Monoclinic Lu3ScC3 from first principles

Lu3ScC3 was derived from Sc4C3 (I-43d) by replacing 75% of the Sc by Lu in an ordered pattern.

How was it computed?
The DFT code relaxed the cell in HSE06, with the DFT code's soft PAW datasets, plane waves to 420 eV, Gaussian smearing of 0.02 eV, and energies, forces and stresses corrected to twice the k-points along each axis by r2SCAN's change. That geometry also served for r2SCAN+SOC. A copy was also relaxed with r2SCAN.

Computing times, on virtual CPUs of a shared AMD EPYC server
Method | k-points | One run
HSE06 | 3×3×3 | 2.3 min on 2 CPUs
r2SCAN | 5×5×5 | 3.6 min on 1 CPU
r2SCAN+SOC | 5×5×5 | 4.8 min on 4 CPUs
DD-r2SCANH+SOC | 3×3×3 | 6.3 min on 8 CPUs
One run is the wall time to compute the 14-atom cell from scratch, at fixed geometry with those k-points, plus any analysis of its bands, orbitals and charges, which differs between methods. One run of DD-r2SCANH+SOC leaves out the run for its permittivity. Semilocal runs correct the energies, forces and stresses of HSE06 for a coarse k-mesh, and a single run's time leaves them out.

The formation energy's elemental references include diamond-cubic C. The HSE06 k-mesh is coarse, which can put its gap about 0.05 eV off.

Where are the atoms?
The crystal is monoclinic, Cc (No. 9), with a = 7.533 Å, b = 10.724 Å, c = 6.502 Å, β = 125.4°. Its sites are C 4a (0.247, 0.3734, 0.256), 4a (0.312, 0.0659, 0.122), 4a (0.442, 0.6881, 0.373); Sc 4a (0.292, 0.2114, 0.500); Lu 4a (0.007, 0.0021, 0.101), 4a (0.153, 0.7475, 0.404), 4a (0.045, 0.4540, 0.493).

What does the calculation predict?
Band gap (eV): HSE06 gives 1.20, r2SCAN gives 0.73, r2SCAN+SOC gives 0.77
Formation energy (eV/atom): HSE06 gives −0.476, r2SCAN gives −0.593
Volume per atom (Å³): HSE06 gives 15.30, r2SCAN gives 15.09
Bulk modulus (GPa): HSE06 gives 102, r2SCAN gives 104

In HSE06 the gap is direct. PBEsol in a DFT program disagrees on the band gap, giving 0.31 eV.

What is known of its stability?
At 0 K, PBEsol in a DFT program finds no imaginary vibration at the zone centre. Its HSE06 energy of mixing from Sc4C3 and Lu4C3 in the I-43d structure is +12 meV/atom.